Tetragonal NaAsH4F2 from first principles

NaAsH4F2 was derived from NaSbF6 (Pa-3) by replacing 66.7% of the F by H in an ordered pattern, then replacing Sb by As.

How was it computed?
GPAW relaxed the cell in PBE, with GPAW's PBE PAW data sets, plane waves to 600 eV, Gaussian smearing of 0.02 eV. That geometry also served for the hybrid B3LYP (VASP). A copy was also relaxed with the machine-learned potential PET-MAD-S 1.6.

Computing times, on virtual CPUs of a shared server
Method | k-points | One run
PBE (GPAW) | 6×6×6 | 80 s on 2 CPUs
r2SCAN+rVV10 (VASP) | 6×6×6 | not given
B3LYP (VASP) | 3×3×3 | not given
PET-MAD-S 1.6 | n/a | under 1 s on 1 CPU
One run is the wall time to compute the 8-atom cell from scratch, at fixed geometry with those k-points, plus any analysis of its bands, orbitals and charges, which differs between methods.

A machine-learned potential finds that this structure, once disturbed, distorts and gains at least 79 meV per atom. In PBE, the conduction edge lies off the points of symmetry and was only roughly located, which at times puts the electron mass 10% or more off.

What does the calculation predict?
Property | Method and value
Band gap (eV) | PBE gives 1.95, B3LYP gives 3.43
Formation energy (eV/atom) | PBE gives −0.644, PET-MAD-S 1.6 gives −0.668
Volume per atom (Å³) | PBE gives 16.43, PET-MAD-S 1.6 gives 14.64
Harmonic-mean electron mass (m_e) | PBE gives 0.706
Harmonic-mean hole mass (m_e) | PBE gives 2.13
Highest TO phonon at Γ (cm⁻¹) | PET-MAD-S 1.6 gives 2091

In PBE the gap is nearly direct; the valence edge is mainly H s.

What is known of its stability?
At 0 K, local-orbital PBEsol+D3 in the program SIESTA finds it unstable, with imaginary vibration at the zone centre (down to 188i cm⁻¹).

Where are the atoms?
The crystal is tetragonal (I4/mmm). Its primitive cell in fractional coordinates:
a, b, c = 5.696, 5.714, 5.714 Å; α, β, γ = 59.79°, 60.1°, 60.1°
F 0.2328 0.7672 0.7672
F 0.7672 0.2328 0.2328
H 0.8032 0.1968 0.8032
H 0.1968 0.8032 0.1968
H 0.8032 0.8032 0.1968
H 0.1968 0.1968 0.8032
Na 0.5 0.5 0.5
As 0 0 0